Relaxed structures: Y2GeI2

Sheets with different numbers of (001) layers were taken from layered Y2GeI2, stacked as in the bulk. Each sheet stands free in vacuum, and its atoms and in-plane lattice relaxed.

Y2GeI2 (R-3m), relaxed in PBE+D3(BJ):
{"group": "R-3m", "cell": {"a": 4.187, "c": 31.317}, "sites": [["Ge", "3a", 0, 0, 0], ["I", "6c", 0, 0, 0.2201], ["Y", "6c", 0, 0, 0.3829]]}

A sheet of Y2GeI2 (R-3m), 1 layer, relaxed in PBE+D3(BJ):
5
Lattice="4.1894 -0.0119 0 -2.0844 3.6341 0 0 0 20.0943" pbc="T T F"
I 0.007 2.419 6.491
Y 2.098 1.203 8.494
Ge 0 0 10.047
Y 0.007 2.419 11.601
I 2.098 1.203 13.604

A sheet of Y2GeI2 (R-3m), 2 layers, relaxed in PBE+D3(BJ):
10
Lattice="4.1873 -0.0117 0 -2.0832 3.6323 0 0 0 30.5371" pbc="T T F"
I 0.012 2.415 6.472
Y 2.102 1.2 8.476
Ge -2.078 3.629 10.03
Y 0.012 2.415 11.583
I 2.103 1.2 13.579
I -2.066 3.622 16.958
Y 0.024 2.408 18.954
Ge 2.115 1.193 20.507
Y -2.066 3.622 22.061
I 0.025 2.407 24.065

A sheet of Y2GeI2 (R-3m), 3 layers, relaxed in PBE+D3(BJ):
15
Lattice="4.1864 -0.0116 0 -2.0827 3.6316 0 0 0 40.9798" pbc="T T F"
I 0.013 2.414 6.459
Y 2.103 1.199 8.463
Ge -2.077 3.628 10.018
Y 0.013 2.414 11.571
I 2.104 1.199 13.567
I -2.061 3.619 16.941
Y 0.029 2.404 18.937
Ge 2.119 1.19 20.49
Y -2.06 3.618 22.043
I 0.031 2.403 24.039
I 2.135 1.18 27.413
Y -2.043 3.609 29.409
Ge 0.047 2.394 30.962
Y 2.136 1.18 32.516
I -2.043 3.608 34.521
